Relaxed structures: YPb2

Biaxial strain was applied to YPb2 in the (100) plane. Positive strain is tensile. Indices refer to the conventional cell of the ordered crystal (Cmcm). The atoms and the rest of the lattice relaxed, so that the only stress is the imposed one.

YPb2 (Cmcm), relaxed in vdW-DF3-opt2 (Quantum ESPRESSO):
{"group": "Cmcm", "cell": {"a": 4.514, "b": 16.57, "c": 4.498}, "sites": [["Pb", "4c", 0, 0.2516, 0.75], ["Pb", "4c", 0, 0.4322, 0.25], ["Y", "4c", 0, 0.0956, 0.25]]}

YPb2 (Cmcm), relaxed in r2SCAN+SOC (our DFT code):
{"group": "Cmcm", "cell": {"a": 4.497, "b": 16.905, "c": 4.482}, "sites": [["Pb", "4c", 0, 0.253, 0.75], ["Pb", "4c", 0, 0.4349, 0.25], ["Y", "4c", 0, 0.0982, 0.25]]}

YPb2 (Cmcm), relaxed in HSE06 (our DFT code):
{"group": "Cmcm", "cell": {"a": 4.559, "b": 16.651, "c": 4.48}, "sites": [["Pb", "4c", 0, 0.252, 0.75], ["Pb", "4c", 0, 0.4332, 0.25], ["Y", "4c", 0, 0.0964, 0.25]]}

YPb2 (Cmcm), relaxed in HSEsol+SOC (our DFT code):
{"group": "Cmcm", "cell": {"a": 4.47, "b": 16.575, "c": 4.415}, "sites": [["Pb", "4c", 0, 0.252, 0.75], ["Pb", "4c", 0, 0.4343, 0.25], ["Y", "4c", 0, 0.0977, 0.25]]}

YPb2 (Cmcm), relaxed in LDA (CP2K):
{"group": "Cmcm", "cell": {"a": 4.417, "b": 16.269, "c": 4.371}, "sites": [["Pb", "4c", 0, 0.2516, 0.25], ["Pb", "4c", 0, 0.4337, 0.75], ["Y", "4c", 0, 0.0966, 0.75]]}

YPb2 (Cmcm), -1.5% biaxial strain in the (100) plane, relaxed in r2SCAN (our DFT code):
{"group": "Cmcm", "cell": {"a": 4.581, "b": 16.562, "c": 4.427}, "sites": [["Pb", "4c", 0, 0.2519, 0.75], ["Pb", "4c", 0, 0.433, 0.25], ["Y", "4c", 0, 0.0964, 0.25]]}

YPb2 (Cmcm), -1.5% biaxial strain in the (100) plane, relaxed in PBEsol (our DFT code):
{"group": "Cmcm", "cell": {"a": 4.554, "b": 16.201, "c": 4.4}, "sites": [["Pb", "4c", 0, 0.2518, 0.25], ["Pb", "4c", 0, 0.4312, 0.75], ["Y", "4c", 0, 0.095, 0.75]]}

YPb2 (Cmcm), -1.5% biaxial strain in the (100) plane, relaxed in HSE06 (our DFT code):
{"group": "Cmcm", "cell": {"a": 4.619, "b": 16.407, "c": 4.414}, "sites": [["Pb", "4c", 0, 0.2523, 0.25], ["Pb", "4c", 0, 0.4322, 0.75], ["Y", "4c", 0, 0.0958, 0.75]]}

YPb2 (Cmcm), -1.5% biaxial strain in the (100) plane, relaxed in HSEsol+SOC (our DFT code):
{"group": "Cmcm", "cell": {"a": 4.537, "b": 16.326, "c": 4.349}, "sites": [["Pb", "4c", 0, 0.2521, 0.25], ["Pb", "4c", 0, 0.4331, 0.75], ["Y", "4c", 0, 0.0969, 0.75]]}

YPb2 (Cmcm), -0.75% biaxial strain in the (100) plane, relaxed in r2SCAN (our DFT code):
{"group": "Cmcm", "cell": {"a": 4.552, "b": 16.688, "c": 4.461}, "sites": [["Pb", "4c", 0, 0.2518, 0.75], ["Pb", "4c", 0, 0.4335, 0.25], ["Y", "4c", 0, 0.0967, 0.25]]}

YPb2 (Cmcm), -0.75% biaxial strain in the (100) plane, relaxed in PBEsol (our DFT code):
{"group": "Cmcm", "cell": {"a": 4.52, "b": 16.324, "c": 4.434}, "sites": [["Pb", "4c", 0, 0.2516, 0.75], ["Pb", "4c", 0, 0.4318, 0.25], ["Y", "4c", 0, 0.0953, 0.25]]}

YPb2 (Cmcm), -0.75% biaxial strain in the (100) plane, relaxed in HSE06 (our DFT code):
{"group": "Cmcm", "cell": {"a": 4.591, "b": 16.532, "c": 4.448}, "sites": [["Pb", "4c", 0, 0.252, 0.25], ["Pb", "4c", 0, 0.4326, 0.75], ["Y", "4c", 0, 0.0961, 0.75]]}

YPb2 (Cmcm), -0.75% biaxial strain in the (100) plane, relaxed in HSEsol+SOC (our DFT code):
{"group": "Cmcm", "cell": {"a": 4.503, "b": 16.45, "c": 4.382}, "sites": [["Pb", "4c", 0, 0.252, 0.75], ["Pb", "4c", 0, 0.4337, 0.25], ["Y", "4c", 0, 0.0973, 0.25]]}

YPb2 (Cmcm), +0.75% biaxial strain in the (100) plane, relaxed in r2SCAN (our DFT code):
{"group": "Cmcm", "cell": {"a": 4.497, "b": 16.94, "c": 4.528}, "sites": [["Pb", "4c", 0, 0.252, 0.25], ["Pb", "4c", 0, 0.4345, 0.75], ["Y", "4c", 0, 0.0974, 0.75]]}

YPb2 (Cmcm), +0.75% biaxial strain in the (100) plane, relaxed in PBEsol (our DFT code):
{"group": "Cmcm", "cell": {"a": 4.459, "b": 16.571, "c": 4.501}, "sites": [["Pb", "4c", 0, 0.2511, 0.25], ["Pb", "4c", 0, 0.4327, 0.75], ["Y", "4c", 0, 0.096, 0.75]]}

YPb2 (Cmcm), +0.75% biaxial strain in the (100) plane, relaxed in HSE06 (our DFT code):
{"group": "Cmcm", "cell": {"a": 4.517, "b": 16.782, "c": 4.515}, "sites": [["Pb", "4c", 0, 0.2525, 0.25], ["Pb", "4c", 0, 0.4338, 0.75], ["Y", "4c", 0, 0.0968, 0.75]]}

YPb2 (Cmcm), +0.75% biaxial strain in the (100) plane, relaxed in HSEsol+SOC (our DFT code):
{"group": "Cmcm", "cell": {"a": 4.437, "b": 16.699, "c": 4.448}, "sites": [["Pb", "4c", 0, 0.2519, 0.25], ["Pb", "4c", 0, 0.4348, 0.75], ["Y", "4c", 0, 0.098, 0.75]]}

YPb2 (Cmcm), +1.5% biaxial strain in the (100) plane, relaxed in r2SCAN (our DFT code):
{"group": "Cmcm", "cell": {"a": 4.47, "b": 17.066, "c": 4.562}, "sites": [["Pb", "4c", 0, 0.2522, 0.25], ["Pb", "4c", 0, 0.435, 0.75], ["Y", "4c", 0, 0.0976, 0.75]]}

YPb2 (Cmcm), +1.5% biaxial strain in the (100) plane, relaxed in PBEsol (our DFT code):
{"group": "Cmcm", "cell": {"a": 4.431, "b": 16.694, "c": 4.534}, "sites": [["Pb", "4c", 0, 0.2509, 0.25], ["Pb", "4c", 0, 0.4331, 0.75], ["Y", "4c", 0, 0.0962, 0.75]]}

YPb2 (Cmcm), +1.5% biaxial strain in the (100) plane, relaxed in vdW-DF3-opt2 (Quantum ESPRESSO):
{"group": "Cmcm", "cell": {"a": 4.455, "b": 16.822, "c": 4.566}, "sites": [["Pb", "4c", 0, 0.2512, 0.25], ["Pb", "4c", 0, 0.433, 0.75], ["Y", "4c", 0, 0.0961, 0.75]]}

YPb2 (Cmcm), +1.5% biaxial strain in the (100) plane, relaxed in r2SCAN+SOC (our DFT code):
{"group": "Cmcm", "cell": {"a": 4.437, "b": 17.16, "c": 4.549}, "sites": [["Pb", "4c", 0, 0.2539, 0.25], ["Pb", "4c", 0, 0.4359, 0.75], ["Y", "4c", 0, 0.0988, 0.75]]}

YPb2 (Cmcm), +1.5% biaxial strain in the (100) plane, relaxed in HSE06 (our DFT code):
{"group": "Cmcm", "cell": {"a": 4.481, "b": 16.907, "c": 4.548}, "sites": [["Pb", "4c", 0, 0.2533, 0.25], ["Pb", "4c", 0, 0.4344, 0.75], ["Y", "4c", 0, 0.0971, 0.75]]}

YPb2 (Cmcm), +1.5% biaxial strain in the (100) plane, relaxed in HSEsol+SOC (our DFT code):
{"group": "Cmcm", "cell": {"a": 4.403, "b": 16.823, "c": 4.481}, "sites": [["Pb", "4c", 0, 0.2518, 0.25], ["Pb", "4c", 0, 0.4352, 0.75], ["Y", "4c", 0, 0.0983, 0.75]]}

YPb2 (Cmcm), +1.5% biaxial strain in the (100) plane, relaxed in LDA (CP2K):
{"group": "Cmcm", "cell": {"a": 4.362, "b": 16.51, "c": 4.437}, "sites": [["Pb", "4c", 0, 0.2515, 0.25], ["Pb", "4c", 0, 0.4345, 0.75], ["Y", "4c", 0, 0.0973, 0.75]]}

YPb2 (Cmcm), +1.5% biaxial strain in the (100) plane, other dimensions held, relaxed in r2SCAN (our DFT code):
{"group": "Cmcm", "cell": {"a": 4.524, "b": 17.066, "c": 4.562}, "sites": [["Pb", "4c", 0, 0.2525, 0.75], ["Pb", "4c", 0, 0.4348, 0.25], ["Y", "4c", 0, 0.0974, 0.25]]}

YPb2 (Cmcm), +1.5% biaxial strain in the (100) plane, other dimensions held, relaxed in PBEsol (our DFT code):
{"group": "Cmcm", "cell": {"a": 4.489, "b": 16.694, "c": 4.534}, "sites": [["Pb", "4c", 0, 0.2513, 0.25], ["Pb", "4c", 0, 0.4329, 0.75], ["Y", "4c", 0, 0.096, 0.75]]}

YPb2 (Cmcm), +1.5% biaxial strain in the (100) plane, other dimensions held, relaxed in HSE06 (our DFT code):
{"group": "Cmcm", "cell": {"a": 4.556, "b": 16.907, "c": 4.548}, "sites": [["Pb", "4c", 0, 0.2528, 0.25], ["Pb", "4c", 0, 0.434, 0.75], ["Y", "4c", 0, 0.0968, 0.75]]}

YPb2 (Cmcm), +1.5% biaxial strain in the (100) plane, other dimensions held, relaxed in HSEsol+SOC (our DFT code):
{"group": "Cmcm", "cell": {"a": 4.47, "b": 16.823, "c": 4.481}, "sites": [["Pb", "4c", 0, 0.2521, 0.25], ["Pb", "4c", 0, 0.435, 0.75], ["Y", "4c", 0, 0.0981, 0.75]]}
